Relaxed structures: Co3Al3Si

In Co3Al3Si, every Co atom was replaced by Fe, Ni, Rh or Ir. Each began in the structure of Co3Al3Si, and the atoms and the lattice relaxed within its symmetry.

Co3Al3Si (R-3m), spin-polarized, relaxed in HISS:
{"group": "R-3m", "cell": {"a": 7.769, "c": 4.88}, "sites": [["Al", "9e", 0, 0.5, 0], ["Co", "9d", 0, 0.5, 0.5], ["Si", "3a", 0, 0, 0]]}

Co3Al3Si (R-3m), spin-polarized, relaxed in HSE06:
{"group": "R-3m", "cell": {"a": 7.808, "c": 4.906}, "sites": [["Al", "9e", 0, 0.5, 0], ["Co", "9d", 0, 0.5, 0.5], ["Si", "3a", 0, 0, 0]]}

Fe3Al3Si (R-3m), relaxed in PBEsol:
{"group": "R-3m", "cell": {"a": 7.81, "c": 4.923}, "sites": [["Al", "9e", 0, 0.5, 0], ["Fe", "9d", 0, 0.5, 0.5], ["Si", "3a", 0, 0, 0]]}

Fe3Al3Si (R-3m), relaxed in HSE06:
{"group": "R-3m", "cell": {"a": 7.768, "c": 4.898}, "sites": [["Al", "9e", 0, 0.5, 0], ["Fe", "9d", 0, 0.5, 0.5], ["Si", "3a", 0, 0, 0]]}

Ni3Al3Si (R-3m), relaxed in PBEsol:
{"group": "R-3m", "cell": {"a": 7.893, "c": 4.946}, "sites": [["Al", "9e", 0, 0.5, 0], ["Ni", "9d", 0, 0.5, 0.5], ["Si", "3a", 0, 0, 0]]}

Ni3Al3Si (R-3m), relaxed in HSE06:
{"group": "R-3m", "cell": {"a": 7.878, "c": 4.975}, "sites": [["Al", "9e", 0, 0.5, 0], ["Ni", "9d", 0, 0.5, 0.5], ["Si", "3a", 0, 0, 0]]}

Rh3Al3Si (R-3m), relaxed in PBEsol:
{"group": "R-3m", "cell": {"a": 8.222, "c": 5.148}, "sites": [["Al", "9e", 0, 0.5, 0], ["Rh", "9d", 0, 0.5, 0.5], ["Si", "3a", 0, 0, 0]]}

Rh3Al3Si (R-3m), relaxed in HSE06:
{"group": "R-3m", "cell": {"a": 8.212, "c": 5.146}, "sites": [["Al", "9e", 0, 0.5, 0], ["Rh", "9d", 0, 0.5, 0.5], ["Si", "3a", 0, 0, 0]]}

Ir3Al3Si (R-3m), relaxed in PBEsol:
{"group": "R-3m", "cell": {"a": 8.271, "c": 5.178}, "sites": [["Al", "9e", 0, 0.5, 0], ["Ir", "9d", 0, 0.5, 0.5], ["Si", "3a", 0, 0, 0]]}

Ir3Al3Si (R-3m), relaxed in HISS:
{"group": "R-3m", "cell": {"a": 8.214, "c": 5.165}, "sites": [["Al", "9e", 0, 0.5, 0], ["Ir", "9d", 0, 0.5, 0.5], ["Si", "3a", 0, 0, 0]]}

Ir3Al3Si (R-3m), relaxed in HSE06:
{"group": "R-3m", "cell": {"a": 8.252, "c": 5.179}, "sites": [["Al", "9e", 0, 0.5, 0], ["Ir", "9d", 0, 0.5, 0.5], ["Si", "3a", 0, 0, 0]]}

Ir3Al3Si (R-3m), held on the lattice of Co3Al3Si, relaxed in r2SCAN:
{"group": "R-3m", "cell": {"a": 7.823, "c": 4.913}, "sites": [["Al", "9e", 0, 0.5, 0], ["Ir", "9d", 0, 0.5, 0.5], ["Si", "3a", 0, 0, 0]]}

Ir3Al3Si (R-3m), held on the lattice of Co3Al3Si, relaxed in PBEsol:
{"group": "R-3m", "cell": {"a": 7.805, "c": 4.903}, "sites": [["Al", "9e", 0, 0.5, 0], ["Ir", "9d", 0, 0.5, 0.5], ["Si", "3a", 0, 0, 0]]}

Ir3Al3Si (R-3m), held on the lattice of Co3Al3Si, relaxed in HSE06:
{"group": "R-3m", "cell": {"a": 7.808, "c": 4.906}, "sites": [["Al", "9e", 0, 0.5, 0], ["Ir", "9d", 0, 0.5, 0.5], ["Si", "3a", 0, 0, 0]]}
